Relaxed structures: Si3GeC4

Hydrostatic pressure was applied to Si3GeC4. The atoms and the lattice relaxed at each pressure.

Si3GeC4 (Amm2), relaxed in HSE06 (VASP):
{"group": "Amm2", "cell": {"a": 3.107, "b": 7.501, "c": 7.632}, "sites": [["C", "2b", 0.5, 0, 0.3242], ["C", "2b", 0.5, 0, 0.6851], ["C", "4d", 0, 0.1875, 0.9938], ["Ge", "2a", 0, 0, 0.1783], ["Si", "2a", 0, 0, 0.8228], ["Si", "4e", 0.5, 0.175, 0.501]]}

Si3GeC4 (Amm2), relaxed in LDA (GPAW):
{"group": "Amm2", "cell": {"a": 3.101, "b": 7.476, "c": 7.616}, "sites": [["C", "2b", 0.5, 0, 0.3246], ["C", "2b", 0.5, 0, 0.6852], ["C", "4d", 0, 0.1877, 0.9935], ["Ge", "2a", 0, 0, 0.1782], ["Si", "2a", 0, 0, 0.8226], ["Si", "4e", 0.5, 0.1753, 0.5012]]}

Si3GeC4 (Amm2), relaxed in vdW-DF3-opt2 (Quantum ESPRESSO):
{"group": "Amm2", "cell": {"a": 3.128, "b": 7.551, "c": 7.686}, "sites": [["C", "2b", 0.5, 0, 0.3244], ["C", "2b", 0.5, 0, 0.6849], ["C", "4d", 0, 0.1874, 0.9936], ["Ge", "2a", 0, 0, 0.1785], ["Si", "2a", 0, 0, 0.8224], ["Si", "4e", 0.5, 0.1756, 0.5012]]}

Si3GeC4 (Amm2), relaxed in r2SCAN0 (VASP):
{"group": "Amm2", "cell": {"a": 3.097, "b": 7.474, "c": 7.603}, "sites": [["C", "2b", 0.5, 0, 0.3239], ["C", "2b", 0.5, 0, 0.6853], ["C", "4d", 0, 0.1878, 0.9939], ["Ge", "2a", 0, 0, 0.1781], ["Si", "2a", 0, 0, 0.823], ["Si", "4e", 0.5, 0.1748, 0.501]]}

Si3GeC4 (Amm2), at 3 GPa, relaxed in HSE06 (VASP):
{"group": "Amm2", "cell": {"a": 3.095, "b": 7.461, "c": 7.595}, "sites": [["C", "2b", 0.5, 0, 0.3239], ["C", "2b", 0.5, 0, 0.6853], ["C", "4d", 0, 0.1878, 0.9938], ["Ge", "2a", 0, 0, 0.1783], ["Si", "2a", 0, 0, 0.8228], ["Si", "4e", 0.5, 0.175, 0.5011]]}

Si3GeC4 (Amm2), at 3 GPa, relaxed in PBEsol (VASP):
{"group": "Amm2", "cell": {"a": 3.103, "b": 7.476, "c": 7.615}, "sites": [["C", "2b", 0.5, 0, 0.3238], ["C", "2b", 0.5, 0, 0.6854], ["C", "4d", 0, 0.1877, 0.9937], ["Ge", "2a", 0, 0, 0.1783], ["Si", "2a", 0, 0, 0.8227], ["Si", "4e", 0.5, 0.1752, 0.5012]]}

Si3GeC4 (Amm2), at 3 GPa, relaxed in r2SCAN (VASP):
{"group": "Amm2", "cell": {"a": 3.1, "b": 7.473, "c": 7.61}, "sites": [["C", "2b", 0.5, 0, 0.3241], ["C", "2b", 0.5, 0, 0.6856], ["C", "4d", 0, 0.1882, 0.9935], ["Ge", "2a", 0, 0, 0.178], ["Si", "2a", 0, 0, 0.8229], ["Si", "4e", 0.5, 0.1749, 0.5012]]}

Si3GeC4 (Amm2), at 3 GPa, relaxed in LDA (GPAW):
{"group": "Amm2", "cell": {"a": 3.089, "b": 7.435, "c": 7.579}, "sites": [["C", "2b", 0.5, 0, 0.3243], ["C", "2b", 0.5, 0, 0.6855], ["C", "4d", 0, 0.1879, 0.9934], ["Ge", "2a", 0, 0, 0.1782], ["Si", "2a", 0, 0, 0.8225], ["Si", "4e", 0.5, 0.1753, 0.5013]]}

Si3GeC4 (Amm2), at 3 GPa, relaxed in vdW-DF3-opt2 (Quantum ESPRESSO):
{"group": "Amm2", "cell": {"a": 3.115, "b": 7.507, "c": 7.644}, "sites": [["C", "2b", 0.5, 0, 0.3241], ["C", "2b", 0.5, 0, 0.6852], ["C", "4d", 0, 0.1876, 0.9936], ["Ge", "2a", 0, 0, 0.1785], ["Si", "2a", 0, 0, 0.8224], ["Si", "4e", 0.5, 0.1756, 0.5012]]}

Si3GeC4 (Amm2), at 3 GPa, relaxed in r2SCAN0 (VASP):
{"group": "Amm2", "cell": {"a": 3.086, "b": 7.435, "c": 7.567}, "sites": [["C", "2b", 0.5, 0, 0.3236], ["C", "2b", 0.5, 0, 0.6856], ["C", "4d", 0, 0.188, 0.9938], ["Ge", "2a", 0, 0, 0.1781], ["Si", "2a", 0, 0, 0.823], ["Si", "4e", 0.5, 0.1749, 0.5011]]}

Si3GeC4 (Amm2), at 6 GPa, relaxed in HSE06 (VASP):
{"group": "Amm2", "cell": {"a": 3.084, "b": 7.422, "c": 7.559}, "sites": [["C", "2b", 0.5, 0, 0.3237], ["C", "2b", 0.5, 0, 0.6856], ["C", "4d", 0, 0.188, 0.9937], ["Ge", "2a", 0, 0, 0.1783], ["Si", "2a", 0, 0, 0.8227], ["Si", "4e", 0.5, 0.1751, 0.5011]]}

Si3GeC4 (Amm2), at 6 GPa, relaxed in PBEsol (VASP):
{"group": "Amm2", "cell": {"a": 3.092, "b": 7.435, "c": 7.577}, "sites": [["C", "2b", 0.5, 0, 0.3235], ["C", "2b", 0.5, 0, 0.6856], ["C", "4d", 0, 0.1879, 0.9937], ["Ge", "2a", 0, 0, 0.1783], ["Si", "2a", 0, 0, 0.8226], ["Si", "4e", 0.5, 0.1752, 0.5013]]}

Si3GeC4 (Amm2), at 6 GPa, relaxed in r2SCAN (VASP):
{"group": "Amm2", "cell": {"a": 3.088, "b": 7.434, "c": 7.573}, "sites": [["C", "2b", 0.5, 0, 0.3239], ["C", "2b", 0.5, 0, 0.6858], ["C", "4d", 0, 0.1884, 0.9935], ["Ge", "2a", 0, 0, 0.178], ["Si", "2a", 0, 0, 0.8229], ["Si", "4e", 0.5, 0.1749, 0.5012]]}

Si3GeC4 (Amm2), at 6 GPa, relaxed in LDA (GPAW):
{"group": "Amm2", "cell": {"a": 3.079, "b": 7.396, "c": 7.544}, "sites": [["C", "2b", 0.5, 0, 0.3241], ["C", "2b", 0.5, 0, 0.6857], ["C", "4d", 0, 0.1882, 0.9934], ["Ge", "2a", 0, 0, 0.1782], ["Si", "2a", 0, 0, 0.8225], ["Si", "4e", 0.5, 0.1753, 0.5014]]}

Si3GeC4 (Amm2), at 6 GPa, relaxed in vdW-DF3-opt2 (Quantum ESPRESSO):
{"group": "Amm2", "cell": {"a": 3.103, "b": 7.465, "c": 7.606}, "sites": [["C", "2b", 0.5, 0, 0.3239], ["C", "2b", 0.5, 0, 0.6855], ["C", "4d", 0, 0.1878, 0.9936], ["Ge", "2a", 0, 0, 0.1785], ["Si", "2a", 0, 0, 0.8224], ["Si", "4e", 0.5, 0.1756, 0.5013]]}

Si3GeC4 (Amm2), at 6 GPa, relaxed in r2SCAN0 (VASP):
{"group": "Amm2", "cell": {"a": 3.075, "b": 7.399, "c": 7.533}, "sites": [["C", "2b", 0.5, 0, 0.3234], ["C", "2b", 0.5, 0, 0.6858], ["C", "4d", 0, 0.1882, 0.9938], ["Ge", "2a", 0, 0, 0.178], ["Si", "2a", 0, 0, 0.8229], ["Si", "4e", 0.5, 0.1749, 0.5011]]}

Si3GeC4 (Amm2), at 12 GPa, relaxed in HSE06 (VASP):
{"group": "Amm2", "cell": {"a": 3.064, "b": 7.351, "c": 7.493}, "sites": [["C", "2b", 0.5, 0, 0.3232], ["C", "2b", 0.5, 0, 0.686], ["C", "4d", 0, 0.1884, 0.9936], ["Ge", "2a", 0, 0, 0.1783], ["Si", "2a", 0, 0, 0.8226], ["Si", "4e", 0.5, 0.1751, 0.5013]]}

Si3GeC4 (Amm2), at 12 GPa, relaxed in PBEsol (VASP):
{"group": "Amm2", "cell": {"a": 3.071, "b": 7.359, "c": 7.508}, "sites": [["C", "2b", 0.5, 0, 0.323], ["C", "2b", 0.5, 0, 0.6862], ["C", "4d", 0, 0.1884, 0.9936], ["Ge", "2a", 0, 0, 0.1783], ["Si", "2a", 0, 0, 0.8225], ["Si", "4e", 0.5, 0.1753, 0.5014]]}

Si3GeC4 (Amm2), at 12 GPa, relaxed in r2SCAN (VASP):
{"group": "Amm2", "cell": {"a": 3.068, "b": 7.362, "c": 7.506}, "sites": [["C", "2b", 0.5, 0, 0.3234], ["C", "2b", 0.5, 0, 0.6863], ["C", "4d", 0, 0.1888, 0.9934], ["Ge", "2a", 0, 0, 0.1779], ["Si", "2a", 0, 0, 0.8229], ["Si", "4e", 0.5, 0.1749, 0.5014]]}

Si3GeC4 (Amm2), at 12 GPa, relaxed in LDA (GPAW):
{"group": "Amm2", "cell": {"a": 3.059, "b": 7.324, "c": 7.479}, "sites": [["C", "2b", 0.5, 0, 0.3237], ["C", "2b", 0.5, 0, 0.6862], ["C", "4d", 0, 0.1886, 0.9932], ["Ge", "2a", 0, 0, 0.1782], ["Si", "2a", 0, 0, 0.8224], ["Si", "4e", 0.5, 0.1754, 0.5016]]}

Si3GeC4 (Amm2), at 12 GPa, relaxed in vdW-DF3-opt2 (Quantum ESPRESSO):
{"group": "Amm2", "cell": {"a": 3.081, "b": 7.387, "c": 7.535}, "sites": [["C", "2b", 0.5, 0, 0.3233], ["C", "2b", 0.5, 0, 0.686], ["C", "4d", 0, 0.1882, 0.9935], ["Ge", "2a", 0, 0, 0.1785], ["Si", "2a", 0, 0, 0.8223], ["Si", "4e", 0.5, 0.1756, 0.5015]]}

Si3GeC4 (Amm2), at 12 GPa, relaxed in r2SCAN0 (VASP):
{"group": "Amm2", "cell": {"a": 3.056, "b": 7.33, "c": 7.469}, "sites": [["C", "2b", 0.5, 0, 0.323], ["C", "2b", 0.5, 0, 0.6863], ["C", "4d", 0, 0.1886, 0.9937], ["Ge", "2a", 0, 0, 0.178], ["Si", "2a", 0, 0, 0.8229], ["Si", "4e", 0.5, 0.1749, 0.5012]]}
